Relaxed structures: K2Sb2SSe3

In K2Sb2SSe3, a fraction x of the Se atoms was replaced by Te. Every composition used one cell of 8 atoms with 3 of these sites, and the atoms and the lattice relaxed.

K2Sb2STeSe2 (P1), relaxed in PBEsol (VASP):
8
Lattice="6.214 0.0107 -0.063 -0.3774 6.7668 0.0476 -2.4359 -2.8135 6.2178" pbc="T T T"
Sb 3.266 2.998 0.189
Se 3.169 0.423 0.34
S 3.444 2.929 2.994
Sb 3.343 0.513 3.208
K 0.329 3.417 3.18
Te 0.468 0.034 3.376
K 3.454 3.99 6.018
Se 3.38 0.609 6.094

K2Sb2STeSe2 (P1), relaxed in r2SCAN (VASP):
8
Lattice="6.472 -0.0434 0.0537 -0.4525 6.8397 -0.0828 -2.3954 -2.9345 6.2455" pbc="T T T"
Sb 3.432 3.001 0.236
Se 3.256 0.424 0.326
S 3.636 2.848 3.063
K 0.392 3.39 3.095
Sb 3.474 0.434 3.202
Te 0.68 -0.017 3.434
K 3.636 3.883 6.101
Se 3.561 0.456 6.156

K2Sb2STe2Se (P1), relaxed in HSE06 (VASP):
8
Lattice="6.6705 -0.1677 0.223 -0.5903 6.8275 0.0108 -2.2544 -2.7835 6.495" pbc="T T T"
Sb 3.494 2.924 0.249
Te 3.162 0.166 0.514
S 3.698 2.867 3.265
K 0.409 3.384 3.383
Sb 3.613 0.495 3.529
Se 1.099 0.039 4.001
K 3.673 3.94 6.282
Te 3.993 0.531 6.66

K2Sb2STe2Se (P1), relaxed in PBEsol (VASP):
8
Lattice="6.3073 -0.1163 0.1607 -0.5173 6.5211 0.1293 -2.2081 -2.565 6.5273" pbc="T T T"
Sb 3.277 2.836 0.345
Te 2.992 0.026 0.612
S 3.487 2.863 3.209
K 0.34 3.277 3.459
Sb 3.419 0.47 3.593
Se 0.891 0.042 4.087
K 3.452 4.032 6.132
Te -2.439 0.885 6.557

K2Sb2STe3 (P1), relaxed in PBEsol (VASP):
8
Lattice="6.3026 -0.1118 0.0863 -0.5143 6.7219 0.1132 -2.2735 -2.6693 6.6525" pbc="T T T"
Sb 3.256 2.91 0.37
Te 3.075 0.108 0.619
S 3.487 2.903 3.251
K 0.341 3.35 3.394
Sb 3.429 0.511 3.616
Te 0.641 -0.005 4.048
K 3.459 4.143 6.184
Te 3.758 0.774 6.736

K2Sb2STe3 (P1), relaxed in r2SCAN (VASP):
8
Lattice="6.6576 -0.127 0.1532 -0.5513 6.9509 -0.1002 -2.3292 -2.9625 6.6116" pbc="T T T"
Sb 3.49 2.994 0.267
Te 3.226 0.2 0.44
S 3.718 2.869 3.25
K 0.41 3.391 3.305
Sb 3.62 0.476 3.486
Te 0.851 -0.044 3.892
K 3.686 3.941 6.274
Te 3.919 0.475 6.649
